Relaxed structures: Li2BiNbO6

Biaxial strain was applied to Li2BiNbO6 in the (0001) plane. Positive strain is tensile. The atoms and the rest of the lattice relaxed, so that the only stress is the imposed one.

Li2BiNbO6 (R3), -0.5% biaxial strain in the (0001) plane, relaxed in PBEsol (VASP):
{"group": "R3", "cell": {"a": 5.195, "c": 14.056}, "sites": [["Bi", "3a", 0, 0, 0.4956], ["Li", "3a", 0, 0, 0.2782], ["Li", "3a", 0, 0, 0.7844], ["Nb", "3a", 0, 0, 0.9954], ["O", "9b", 0.0309, 0.3366, 0.063], ["O", "9b", 0.039, 0.6738, 0.567]]}

Li2BiNbO6 (R3), -1% biaxial strain in the (0001) plane, relaxed in PBEsol (VASP):
{"group": "R3", "cell": {"a": 5.169, "c": 14.104}, "sites": [["Bi", "3a", 0, 0, 0.4954], ["Li", "3a", 0, 0, 0.2794], ["Li", "3a", 0, 0, 0.7848], ["Nb", "3a", 0, 0, 0.9951], ["O", "9b", 0.0298, 0.3371, 0.0628], ["O", "9b", 0.0376, 0.6722, 0.5668]]}

Li2BiNbO6 (R3), -1.5% biaxial strain in the (0001) plane, relaxed in PBEsol (VASP):
{"group": "R3", "cell": {"a": 5.143, "c": 14.152}, "sites": [["Bi", "3a", 0, 0, 0.5047], ["Li", "3a", 0, 0, 0.2146], ["Li", "3a", 0, 0, 0.7195], ["Nb", "3a", 0, 0, 0.0051], ["O", "9b", 0.0039, 0.703, 0.1], ["O", "9b", 0.0043, 0.362, 0.2708]]}

Li2BiNbO6 (R3), -1.5% biaxial strain in the (0001) plane, other dimensions held, relaxed in PBEsol (VASP):
{"group": "R3", "cell": {"a": 5.143, "c": 14.008}, "sites": [["Bi", "3a", 0, 0, 0.5043], ["Li", "3a", 0, 0, 0.2146], ["Li", "3a", 0, 0, 0.7196], ["Nb", "3a", 0, 0, 0.0046], ["O", "9b", 0.0024, 0.7023, 0.1003], ["O", "9b", 0.005, 0.3611, 0.2708]]}
